Crystal record: SnReS4 (P21/m)

This crystal was built from SnMoSe4 (P21/m; itself made from MoTe2 by substitution) by replacing Se by S, then replacing Mo by Re.

PBE+D3(BJ): plane-wave DFT (VASP), gave the structure
r2SCAN+rVV10: meta-GGA DFT (VASP), at the PBE+D3(BJ) geometry
LDA: plane-wave DFT (GPAW), at the PBE+D3(BJ) geometry

Computing times, on virtual CPUs of a shared server
Method | k-points | One run
PBE+D3(BJ) (VASP) | 5×9×3 | not given
LDA (GPAW) | 5×9×3 | 4.1 min on 8 CPUs
r2SCAN+rVV10 (VASP) | 5×9×3 | not given
One run is the wall time to compute the 12-atom cell from scratch, at fixed geometry with those k-points, plus any analysis of its bands, orbitals and charges, which differs between methods.

A machine-learned potential finds that this structure, once disturbed, distorts and gains at least 25 meV per atom. The density of states is a broadened average over interpolated bands, and can be 20% or more from the value at the Fermi level itself. The formation energy's elemental references include the S8 molecule. Bulk SnReS4 was computed with parallel spins. At its relaxed geometry under PBE+D3(BJ), one antiparallel start ends within 15 meV per magnetic atom, so the true order is left open.

The crystal is monoclinic (P21/m). Its primitive cell in POSCAR format:
SnReS4
1.0
0 5.9295 0.0135
3.4795 0 0
0 -1.8419 -11.6214
S Re Sn
8 2 2
Direct
0.3832 0.75 0.8997
0.6168 0.25 0.1003
0.8708 0.25 0.8649
0.1292 0.75 0.1351
0.4549 0.25 0.6335
0.5451 0.75 0.3665
0.9598 0.75 0.6337
0.0402 0.25 0.3663
0.8002 0.75 0.9966
0.1998 0.25 0.0034
0.7498 0.25 0.5013
0.2502 0.75 0.4987

Property | PBE+D3(BJ) | r2SCAN+rVV10 | LDA
Formation energy (eV/atom) | −0.432 | n/a | n/a
Spin moment per atom (μB) | 0.09 | 0.15 | 0.07
Volume per atom (Å³) | 19.97 | n/a | n/a
Density of states within 0.4 eV of E_F (states/eV per atom) | 0.29 | 0.14 | 0.35

It has no band gap in PBE+D3(BJ), and the states at the Fermi level are mainly Re d.